Relaxed structures: ZrSnS2Se2

Biaxial strain was applied to a sheet of ZrSnS2Se2 in its plane. Positive strain is tensile. Only the atoms relaxed in the strained cells.

A sheet of ZrSnS2Se2, -1% biaxial strain in its plane, relaxed in r2SCAN (VASP):
6
Lattice="3.704 0 0 0 6.5052 0 0 0 16.2386" pbc="T T F"
Se 1.852 1.034 6.509
S 0 4.282 6.674
Sn 0 0.016 8.143
Zr 1.852 3.293 8.087
S 1.852 5.44 9.553
Se 0 2.198 9.739

A sheet of ZrSnS2Se2, -1% biaxial strain in its plane, relaxed in PBEsol (VASP):
6
Lattice="3.6369 0 0 0 6.4641 0 0 0 16.2386" pbc="T T F"
Se 1.818 1.024 6.514
S 0 4.269 6.632
Zr 1.818 3.278 8.024
Sn 0 0.03 8.202
S 1.818 5.342 9.583
Se 0 2.218 9.749

A sheet of ZrSnS2Se2, -0.5% biaxial strain in its plane, relaxed in r2SCAN (VASP):
6
Lattice="3.7227 0 0 0 6.5381 0 0 0 16.2386" pbc="T T F"
Se 1.861 1.039 6.517
S 0 4.302 6.682
Sn 0 0.017 8.143
Zr 1.861 3.313 8.088
S 1.861 5.468 9.546
Se 0 2.207 9.73

A sheet of ZrSnS2Se2, -0.5% biaxial strain in its plane, relaxed in PBEsol (VASP):
6
Lattice="3.6552 0 0 0 6.4968 0 0 0 16.2386" pbc="T T F"
Se 1.828 1.028 6.523
S 0 4.285 6.64
Zr 1.828 3.297 8.025
Sn 0 0.032 8.202
S 1.828 5.372 9.574
Se 0 2.228 9.741

A sheet of ZrSnS2Se2, +0.5% biaxial strain in its plane, relaxed in r2SCAN (VASP):
6
Lattice="3.7601 0 0 0 6.6038 0 0 0 16.2386" pbc="T T F"
Se 1.88 1.051 6.53
S 0 4.34 6.7
Sn 0 0.018 8.139
Zr 1.88 3.353 8.093
S 1.88 5.525 9.53
Se 0 2.223 9.712

A sheet of ZrSnS2Se2, +0.5% biaxial strain in its plane, relaxed in PBEsol (VASP):
6
Lattice="3.692 0 0 0 6.5621 0 0 0 16.2386" pbc="T T F"
Se 1.846 1.038 6.537
S 0 4.318 6.659
Zr 1.846 3.333 8.029
Sn 0 0.037 8.199
S 1.846 5.432 9.556
Se 0 2.247 9.725

A sheet of ZrSnS2Se2, +1% biaxial strain in its plane, relaxed in r2SCAN (VASP):
6
Lattice="3.7788 0 0 0 6.6367 0 0 0 16.2386" pbc="T T F"
Se 1.889 1.056 6.538
S 0 4.359 6.709
Sn 0 0.019 8.138
Zr 1.889 3.373 8.094
S 1.889 5.553 9.522
Se 0 2.232 9.703

A sheet of ZrSnS2Se2, +1% biaxial strain in its plane, relaxed in PBEsol (VASP):
6
Lattice="3.7103 0 0 0 6.5947 0 0 0 16.2386" pbc="T T F"
Se 1.855 1.042 6.544
S 0 4.334 6.668
Zr 1.855 3.352 8.03
Sn 0 0.04 8.199
S 1.855 5.462 9.546
Se 0 2.257 9.717
